Relaxed structures: K2TaCl6

Biaxial strain was applied to K2TaCl6 in the (110) plane. Positive strain is tensile. The atoms and the rest of the lattice relaxed, so that the only stress is the imposed one.

K2TaCl6 (Fm-3m), unstable to distortion according to a learned potential, relaxed in r2SCAN (VASP):
{"group": "Fm-3m", "cell": {"a": 9.87}, "sites": [["Cl", "24e", 0, 0, 0.2434], ["K", "8c", 0.25, 0.25, 0.25], ["Ta", "4a", 0, 0, 0]]}

K2TaCl6 (Fm-3m), -1% biaxial strain in the (110) plane, relaxed in r2SCAN (VASP):
{"group": "Immm", "cell": {"a": 6.91, "b": 7.031, "c": 9.772}, "sites": [["Cl", "4i", 0, 0, 0.2454], ["Cl", "8n", 0.245, 0.2422, 0], ["K", "4j", 0, 0.5, 0.2487], ["Ta", "2a", 0, 0, 0]]}

K2TaCl6 (Fm-3m), -1% biaxial strain in the (110) plane, relaxed in PBEsol (GPAW):
{"group": "Immm", "cell": {"a": 6.822, "b": 6.944, "c": 9.648}, "sites": [["Cl", "4i", 0, 0, 0.2474], ["Cl", "8n", 0.247, 0.2442, 0], ["K", "4j", 0, 0.5, 0.2488], ["Ta", "2a", 0, 0, 0]]}

K2TaCl6 (Fm-3m), -0.5% biaxial strain in the (110) plane, relaxed in r2SCAN (VASP):
{"group": "Immm", "cell": {"a": 6.945, "b": 7.004, "c": 9.821}, "sites": [["Cl", "4i", 0, 0, 0.2444], ["Cl", "8n", 0.2442, 0.2428, 0], ["K", "4j", 0, 0.5, 0.2494], ["Ta", "2a", 0, 0, 0]]}

K2TaCl6 (Fm-3m), -0.5% biaxial strain in the (110) plane, relaxed in PBEsol (GPAW):
{"group": "Immm", "cell": {"a": 6.857, "b": 6.916, "c": 9.697}, "sites": [["Cl", "4i", 0, 0, 0.2464], ["Cl", "8n", 0.2462, 0.2448, 0], ["K", "4j", 0, 0.5, 0.2494], ["Ta", "2a", 0, 0, 0]]}

K2TaCl6 (Fm-3m), +0.5% biaxial strain in the (110) plane, relaxed in r2SCAN (VASP):
{"group": "Immm", "cell": {"a": 6.955, "b": 7.014, "c": 9.92}, "sites": [["Cl", "4i", 0, 0, 0.2424], ["Cl", "8n", 0.2439, 0.2425, 0], ["K", "4j", 0, 0.5, 0.2494], ["Ta", "2a", 0, 0, 0]]}

K2TaCl6 (Fm-3m), +0.5% biaxial strain in the (110) plane, relaxed in PBEsol (GPAW):
{"group": "Immm", "cell": {"a": 6.868, "b": 6.926, "c": 9.794}, "sites": [["Cl", "4i", 0, 0, 0.2443], ["Cl", "8n", 0.2459, 0.2445, 0], ["K", "4j", 0, 0.5, 0.2494], ["Ta", "2a", 0, 0, 0]]}

K2TaCl6 (Fm-3m), +1% biaxial strain in the (110) plane, relaxed in r2SCAN (VASP):
{"group": "Immm", "cell": {"a": 6.933, "b": 7.049, "c": 9.969}, "sites": [["Cl", "4i", 0, 0, 0.2414], ["Cl", "8n", 0.2443, 0.2417, 0], ["K", "4j", 0, 0.5, 0.2488], ["Ta", "2a", 0, 0, 0]]}

K2TaCl6 (Fm-3m), +1% biaxial strain in the (110) plane, relaxed in PBEsol (GPAW):
{"group": "Immm", "cell": {"a": 6.847, "b": 6.96, "c": 9.843}, "sites": [["Cl", "4i", 0, 0, 0.2433], ["Cl", "8n", 0.2463, 0.2436, 0], ["K", "4j", 0, 0.5, 0.2489], ["Ta", "2a", 0, 0, 0]]}

K2TaCl6 (Fm-3m), +1% biaxial strain in the (110) plane, other dimensions held, relaxed in r2SCAN (VASP):
{"group": "Immm", "cell": {"a": 6.979, "b": 7.049, "c": 9.969}, "sites": [["Cl", "4i", 0, 0, 0.2414], ["Cl", "8n", 0.2431, 0.2416, 0], ["K", "4j", 0, 0.5, 0.2494], ["Ta", "2a", 0, 0, 0]]}

K2TaCl6 (Fm-3m), +1% biaxial strain in the (110) plane, other dimensions held, relaxed in PBEsol (GPAW):
{"group": "Immm", "cell": {"a": 6.891, "b": 6.96, "c": 9.843}, "sites": [["Cl", "4i", 0, 0, 0.2433], ["Cl", "8n", 0.2452, 0.2435, 0], ["K", "4j", 0, 0.5, 0.2494], ["Ta", "2a", 0, 0, 0]]}
